Relaxed structures: WIrO6

Biaxial strain was applied to WIrO6 in the (100) plane. Positive strain is tensile. Indices refer to the conventional cell of the ordered crystal (P4/mmm). On the cubic axes of the simpler crystal in which W and Ir aren't told apart, (100) is of the type {110}. The atoms and the rest of the lattice relaxed, so that the only stress is the imposed one.

WIrO6 (P4/mmm), relaxed in PBE (GPAW):
{"group": "P4/mmm", "cell": {"a": 5.366, "c": 3.79}, "sites": [["Ir", "1d", 0.5, 0.5, 0.5], ["O", "1a", 0, 0, 0], ["O", "1c", 0.5, 0.5, 0], ["O", "4k", 0.2501, 0.2501, 0.5], ["W", "1b", 0, 0, 0.5]]}

WIrO6 (P4/mmm), -1% biaxial strain in the (100) plane, relaxed in PBE (GPAW):
{"group": "Pmmm", "cell": {"a": 3.752, "b": 5.312, "c": 5.409}, "sites": [["Ir", "1h", 0.5, 0.5, 0.5], ["O", "1a", 0, 0, 0], ["O", "1g", 0, 0.5, 0.5], ["O", "4v", 0.5, 0.2501, 0.2503], ["W", "1b", 0.5, 0, 0]]}

WIrO6 (P4/mmm), -0.5% biaxial strain in the (100) plane, relaxed in PBE (GPAW):
{"group": "Pmmm", "cell": {"a": 3.771, "b": 5.339, "c": 5.387}, "sites": [["Ir", "1h", 0.5, 0.5, 0.5], ["O", "1a", 0, 0, 0], ["O", "1g", 0, 0.5, 0.5], ["O", "4v", 0.5, 0.2501, 0.2502], ["W", "1b", 0.5, 0, 0]]}

WIrO6 (P4/mmm), +0.5% biaxial strain in the (100) plane, relaxed in PBE (GPAW):
{"group": "Pmmm", "cell": {"a": 3.809, "b": 5.345, "c": 5.393}, "sites": [["Ir", "1h", 0.5, 0.5, 0.5], ["O", "1a", 0, 0, 0], ["O", "1g", 0, 0.5, 0.5], ["O", "4v", 0.5, 0.2501, 0.2502], ["W", "1b", 0.5, 0, 0]]}

WIrO6 (P4/mmm), +1% biaxial strain in the (100) plane, relaxed in PBE (GPAW):
{"group": "Pmmm", "cell": {"a": 3.828, "b": 5.324, "c": 5.42}, "sites": [["Ir", "1h", 0.5, 0.5, 0.5], ["O", "1a", 0, 0, 0], ["O", "1g", 0, 0.5, 0.5], ["O", "4v", 0.5, 0.25, 0.2502], ["W", "1b", 0.5, 0, 0]]}

WIrO6 (P4/mmm), +1% biaxial strain in the (100) plane, other dimensions held, relaxed in PBE (GPAW):
{"group": "Pmmm", "cell": {"a": 3.828, "b": 5.366, "c": 5.42}, "sites": [["Ir", "1h", 0.5, 0.5, 0.5], ["O", "1a", 0, 0, 0], ["O", "1g", 0, 0.5, 0.5], ["O", "4v", 0.5, 0.2499, 0.25], ["W", "1b", 0.5, 0, 0]]}
